Relaxed structures: NbW3CN3

Biaxial strain was applied to NbW3CN3 in the (001) plane. Positive strain is tensile. Indices refer to the conventional cell of the ordered crystal (Cm). The atoms and the rest of the lattice relaxed, so that the only stress is the imposed one.

NbW3CN3 (Cm), relaxed in PBE (Quantum ESPRESSO):
{"group": "Cm", "cell": {"a": 5.725, "b": 5.822, "c": 5.799, "beta": 119.53}, "sites": [["C", "2a", 0.3296, 0, 0.1659], ["N", "2a", 0.333, 0.5, 0.1631], ["N", "4b", 0.0845, 0.2528, 0.6684], ["Nb", "2a", 0.2504, 0.5, 0.5], ["W", "2a", 0.2515, 0, 0.4987], ["W", "4b", 0.4999, 0.2491, 0.001]]}

NbW3CN3 (Cm), -3% biaxial strain in the (001) plane, relaxed in PBE (Quantum ESPRESSO):
{"group": "Cm", "cell": {"a": 5.553, "b": 5.648, "c": 5.839, "beta": 118.28}, "sites": [["C", "2a", 0.1689, 0.5, 0.8318], ["N", "2a", 0.1677, 0, 0.8366], ["N", "4b", 0.4145, 0.2475, 0.33], ["Nb", "2a", 0.2502, 0, 0.502], ["W", "2a", 0.2491, 0.5, 0.5016], ["W", "4b", 0.0009, 0.2507, 0.0007]]}

NbW3CN3 (Cm), -1.5% biaxial strain in the (001) plane, relaxed in PBE (Quantum ESPRESSO):
{"group": "Cm", "cell": {"a": 5.639, "b": 5.735, "c": 5.818, "beta": 118.91}, "sites": [["C", "2a", 0.3304, 0, 0.167], ["N", "2a", 0.3326, 0.5, 0.1632], ["N", "4b", 0.085, 0.2526, 0.6691], ["Nb", "2a", 0.2501, 0.5, 0.4991], ["W", "2a", 0.2512, 0, 0.4985], ["W", "4b", 0.4995, 0.2491, 0.0002]]}

NbW3CN3 (Cm), +1.5% biaxial strain in the (001) plane, relaxed in PBE (Quantum ESPRESSO):
{"group": "Cm", "cell": {"a": 5.811, "b": 5.91, "c": 5.784, "beta": 120.12}, "sites": [["C", "2a", 0.3287, 0, 0.1648], ["N", "2a", 0.3337, 0.5, 0.1634], ["N", "4b", 0.0841, 0.2531, 0.6679], ["Nb", "2a", 0.2506, 0.5, 0.5007], ["W", "2a", 0.2519, 0, 0.4987], ["W", "4b", 0.0001, 0.2508, 0.0016]]}

NbW3CN3 (Cm), +3% biaxial strain in the (001) plane, relaxed in PBE (Quantum ESPRESSO):
{"group": "Cm", "cell": {"a": 5.896, "b": 5.997, "c": 5.772, "beta": 120.7}, "sites": [["C", "2a", 0.3279, 0, 0.1639], ["N", "2a", 0.335, 0.5, 0.1641], ["N", "4b", 0.0837, 0.2535, 0.6678], ["Nb", "2a", 0.2507, 0.5, 0.501], ["W", "2a", 0.2523, 0, 0.4985], ["W", "4b", 0.5, 0.2495, 0.0018]]}

NbW3CN3 (Cm), +3% biaxial strain in the (001) plane, other dimensions held, relaxed in PBE (Quantum ESPRESSO):
{"group": "Cm", "cell": {"a": 5.896, "b": 5.997, "c": 5.842, "beta": 120.26}, "sites": [["C", "2a", 0.3283, 0, 0.1645], ["N", "2a", 0.3347, 0.5, 0.1639], ["N", "4b", 0.0838, 0.2534, 0.6682], ["Nb", "2a", 0.2504, 0.5, 0.5005], ["W", "2a", 0.2523, 0, 0.498], ["W", "4b", 0.0001, 0.2505, 0.0017]]}
